Relaxed structures: Sn5Ge3

In Sn5Ge3, one Ge atom in 12 was replaced by Al, P or As. All runs used one cell of 32 atoms, in which the atoms and the lattice relaxed.

Sn5Ge3 (P-43m), relaxed in r2SCAN:
{"group": "P-43m", "cell": {"a": 6.243}, "sites": [["Ge", "3d", 0, 0, 0.5], ["Sn", "1b", 0.5, 0.5, 0.5], ["Sn", "4e", 0.2423, 0.2423, 0.2423]]}

Sn5Ge3 (P-43m), relaxed in r2SCAN+rVV10:
{"group": "P-43m", "cell": {"a": 6.214}, "sites": [["Ge", "3d", 0, 0, 0.5], ["Sn", "1b", 0.5, 0.5, 0.5], ["Sn", "4e", 0.2422, 0.2422, 0.2422]]}

Al substituting for Ge in Sn5Ge3 (P-43m), 1 in 12, relaxed in r2SCAN:
{"group": "I-42m", "cell": {"a": 12.487, "c": 12.501}, "sites": [["Al", "2a", 0, 0, 0], ["Ge", "2b", 0, 0, 0.5], ["Ge", "4c", 0, 0.5, 0], ["Ge", "16j", 0.0018, 0.2506, 0.749], ["Sn", "8i", 0.1203, 0.1203, 0.8699], ["Sn", "8i", 0.1208, 0.1208, 0.3707], ["Sn", "8i", 0.2496, 0.2496, 0.9981], ["Sn", "16j", 0.1202, 0.3779, 0.1282]]}

Al substituting for Ge in Sn5Ge3 (P-43m), 1 in 12, relaxed in PBEsol:
{"group": "I-42m", "cell": {"a": 12.448, "c": 12.463}, "sites": [["Al", "2a", 0, 0, 0], ["Ge", "2b", 0, 0, 0.5], ["Ge", "4c", 0, 0.5, 0], ["Ge", "16j", 0.0019, 0.2506, 0.7489], ["Sn", "8i", 0.1202, 0.1202, 0.8698], ["Sn", "8i", 0.1208, 0.1208, 0.3707], ["Sn", "8i", 0.2495, 0.2495, 0.998], ["Sn", "16j", 0.1201, 0.3778, 0.1281]]}

P substituting for Ge in Sn5Ge3 (P-43m), 1 in 12, relaxed in r2SCAN:
{"group": "I-42m", "cell": {"a": 12.485, "c": 12.519}, "sites": [["Ge", "2b", 0, 0, 0.5], ["Ge", "4c", 0, 0.5, 0], ["Ge", "16j", 0.0018, 0.2493, 0.2495], ["P", "2a", 0, 0, 0], ["Sn", "8i", 0.12, 0.12, 0.8717], ["Sn", "8i", 0.1219, 0.1219, 0.3719], ["Sn", "8i", 0.249, 0.249, 0.0015], ["Sn", "16j", 0.1205, 0.3783, 0.6295]]}

P substituting for Ge in Sn5Ge3 (P-43m), 1 in 12, relaxed in PBEsol:
{"group": "I-42m", "cell": {"a": 12.446, "c": 12.479}, "sites": [["Ge", "2b", 0, 0, 0.5], ["Ge", "4c", 0, 0.5, 0], ["Ge", "16j", 0.002, 0.2492, 0.2493], ["P", "2a", 0, 0, 0], ["Sn", "8i", 0.1197, 0.1197, 0.872], ["Sn", "8i", 0.1219, 0.1219, 0.3719], ["Sn", "8i", 0.249, 0.249, 0.0016], ["Sn", "16j", 0.1203, 0.3782, 0.6297]]}

As substituting for Ge in Sn5Ge3 (P-43m), 1 in 12, relaxed in r2SCAN:
{"group": "I-42m", "cell": {"a": 12.51, "c": 12.548}, "sites": [["As", "2a", 0, 0, 0], ["Ge", "2b", 0, 0, 0.5], ["Ge", "4c", 0, 0.5, 0], ["Ge", "16j", 0.0016, 0.2503, 0.2508], ["Sn", "8i", 0.1215, 0.1215, 0.372], ["Sn", "8i", 0.1231, 0.1231, 0.8681], ["Sn", "8i", 0.2497, 0.2497, 0.0015], ["Sn", "16j", 0.1207, 0.379, 0.6289]]}

As substituting for Ge in Sn5Ge3 (P-43m), 1 in 12, relaxed in PBEsol:
{"group": "I-42m", "cell": {"a": 12.472, "c": 12.508}, "sites": [["As", "2a", 0, 0, 0], ["Ge", "2b", 0, 0, 0.5], ["Ge", "4c", 0, 0.5, 0], ["Ge", "16j", 0.0017, 0.2503, 0.2507], ["Sn", "8i", 0.1215, 0.1215, 0.3721], ["Sn", "8i", 0.123, 0.123, 0.8683], ["Sn", "8i", 0.2497, 0.2497, 0.0016], ["Sn", "16j", 0.1205, 0.379, 0.6291]]}

As substituting for Ge in Sn5Ge3 (P-43m), 1 in 12, relaxed in r2SCAN+rVV10:
{"group": "I-42m", "cell": {"a": 12.452, "c": 12.489}, "sites": [["As", "2a", 0, 0, 0], ["Ge", "2b", 0, 0, 0.5], ["Ge", "4c", 0, 0.5, 0], ["Ge", "16j", 0.0016, 0.2503, 0.2508], ["Sn", "8i", 0.1215, 0.1215, 0.3721], ["Sn", "8i", 0.123, 0.123, 0.8679], ["Sn", "8i", 0.2497, 0.2497, 0.0015], ["Sn", "16j", 0.1206, 0.3791, 0.629]]}
